Computed properties of ZrRuNb2N4 (P-6m2)

ZrRuNb2N4 was modelled from ZrTaNb2N4 (P-6m2; itself made from NbN by substitution) by replacing Ta by Ru.

Method
The geometry is from PBEsol (420 eV cutoff) under symmetry constraints. Values from the machine-learned potential PET-OMAD-S and r2SCAN follow a separate relaxation.

Computing times, on virtual CPUs of a shared Intel Xeon (Granite Rapids) server
Method | k-points | One run
PBEsol | 15×15×4 | 70 s on 1 CPU
r2SCAN | 15×15×4 | 42 s on 1 CPU
PET-OMAD-S | n/a | under 1 s on 1 CPU
One run is the wall time to compute the 8-atom cell from scratch, at fixed geometry with those k-points, plus any analysis of its bands, orbitals and charges, which differs between methods.

A machine-learned potential finds that this structure, once disturbed, distorts and gains at least 198 meV per atom. The density of states is a broadened average over interpolated bands, and can be 20% or more from the value at the Fermi level itself.

Structure
The crystal is hexagonal (P-6m2). Its primitive cell in extended XYZ format, in Å:
8
Lattice="3.0335 0 0 -1.5167 2.6271 0 0 0 10.6415" pbc="T T T"
N 1.517 0.876 1.306
N 1.517 0.876 9.335
N 1.517 0.876 6.753
N 1.517 0.876 3.889
Zr 0 0 5.321
Nb 0 1.751 2.574
Nb 0 1.751 8.067
Ru 0 0 0

Stability
At 0 K, PBEsol finds it unstable, with imaginary vibration at the zone centre (down to 295i cm⁻¹).

Properties
Property | PBEsol | PET-OMAD-S | r2SCAN
Formation energy (eV/atom) | −0.840 | −0.879 | −0.814
Volume per atom (Å³) | 10.60 | 10.59 | 10.84
Density of states at E_F (states/eV per atom) | 0.47 | n/a | 0.46
Highest phonon at Γ (cm⁻¹) | 648 | 641 | 640

It has no band gap in PBEsol, and the states at the Fermi level are mainly Ru d and N p.